Relaxed structures: TiRu6Al5

In TiRu6Al5, every Ru atom was replaced by Rh or Ag. Each began in the structure of TiRu6Al5, and the atoms and the lattice relaxed within its symmetry.

TiRu6Al5 (Cmmm), relaxed in PBEsol (GPAW):
{"group": "Cmmm", "cell": {"a": 4.233, "b": 12.669, "c": 5.99}, "sites": [["Al", "2d", 0, 0, 0.5], ["Al", "4i", 0, 0.3348, 0], ["Al", "4j", 0, 0.3337, 0.5], ["Ru", "4l", 0, 0.5, 0.2542], ["Ru", "8n", 0, 0.1681, 0.2508], ["Ti", "2a", 0, 0, 0]]}

TiRu6Al5 (Cmmm), relaxed in optPBE-vdW (VASP):
{"group": "Cmmm", "cell": {"a": 4.278, "b": 12.797, "c": 6.057}, "sites": [["Al", "2d", 0, 0, 0.5], ["Al", "4i", 0, 0.335, 0], ["Al", "4j", 0, 0.3337, 0.5], ["Ru", "4l", 0, 0.5, 0.2547], ["Ru", "8n", 0, 0.1683, 0.2509], ["Ti", "2a", 0, 0, 0]]}

TiRh6Al5 (Cmmm), relaxed in PBEsol (GPAW):
{"group": "Cmmm", "cell": {"a": 4.23, "b": 12.675, "c": 6.04}, "sites": [["Al", "2d", 0, 0, 0.5], ["Al", "4i", 0, 0.3328, 0], ["Al", "4j", 0, 0.3341, 0.5], ["Rh", "4l", 0, 0.5, 0.2521], ["Rh", "8n", 0, 0.1671, 0.2517], ["Ti", "2a", 0, 0, 0]]}

TiRh6Al5 (Cmmm), relaxed in optPBE-vdW (VASP):
{"group": "Cmmm", "cell": {"a": 4.269, "b": 12.789, "c": 6.097}, "sites": [["Al", "2d", 0, 0, 0.5], ["Al", "4i", 0, 0.3329, 0], ["Al", "4j", 0, 0.3341, 0.5], ["Rh", "4l", 0, 0.5, 0.2527], ["Rh", "8n", 0, 0.1673, 0.252], ["Ti", "2a", 0, 0, 0]]}

TiAg6Al5 (Cmmm), relaxed in PBEsol (GPAW):
{"group": "Cmmm", "cell": {"a": 4.093, "b": 12.419, "c": 7.648}, "sites": [["Ag", "4l", 0, 0.5, 0.2691], ["Ag", "8n", 0, 0.1675, 0.25], ["Al", "2d", 0, 0, 0.5], ["Al", "4i", 0, 0.3402, 0], ["Al", "4j", 0, 0.3273, 0.5], ["Ti", "2a", 0, 0, 0]]}

TiAg6Al5 (Cmmm), relaxed in optPBE-vdW (VASP):
{"group": "Cmmm", "cell": {"a": 4.133, "b": 12.562, "c": 7.917}, "sites": [["Ag", "4l", 0, 0.5, 0.2691], ["Ag", "8n", 0, 0.1672, 0.2491], ["Al", "2d", 0, 0, 0.5], ["Al", "4i", 0, 0.3407, 0], ["Al", "4j", 0, 0.3265, 0.5], ["Ti", "2a", 0, 0, 0]]}

TiAg6Al5 (Cmmm), held on the lattice of TiRu6Al5, relaxed in r2SCAN (VASP):
{"group": "Cmmm", "cell": {"a": 4.241, "b": 12.689, "c": 6.008}, "sites": [["Ag", "4l", 0, 0.5, 0.2672], ["Ag", "8n", 0, 0.172, 0.2474], ["Al", "2d", 0, 0, 0.5], ["Al", "4i", 0, 0.3423, 0], ["Al", "4j", 0, 0.3323, 0.5], ["Ti", "2a", 0, 0, 0]]}

TiAg6Al5 (Cmmm), held on the lattice of TiRu6Al5, relaxed in PBEsol (GPAW):
{"group": "Cmmm", "cell": {"a": 4.233, "b": 12.669, "c": 5.99}, "sites": [["Ag", "4l", 0, 0.5, 0.2685], ["Ag", "8n", 0, 0.1721, 0.2461], ["Al", "2d", 0, 0, 0.5], ["Al", "4i", 0, 0.3437, 0], ["Al", "4j", 0, 0.3318, 0.5], ["Ti", "2a", 0, 0, 0]]}

TiAg6Al5 (Cmmm), held on the lattice of TiRu6Al5, relaxed in optPBE-vdW (VASP):
{"group": "Cmmm", "cell": {"a": 4.278, "b": 12.797, "c": 6.057}, "sites": [["Ag", "4l", 0, 0.5, 0.2689], ["Ag", "8n", 0, 0.1723, 0.2458], ["Al", "2d", 0, 0, 0.5], ["Al", "4i", 0, 0.3443, 0], ["Al", "4j", 0, 0.3316, 0.5], ["Ti", "2a", 0, 0, 0]]}
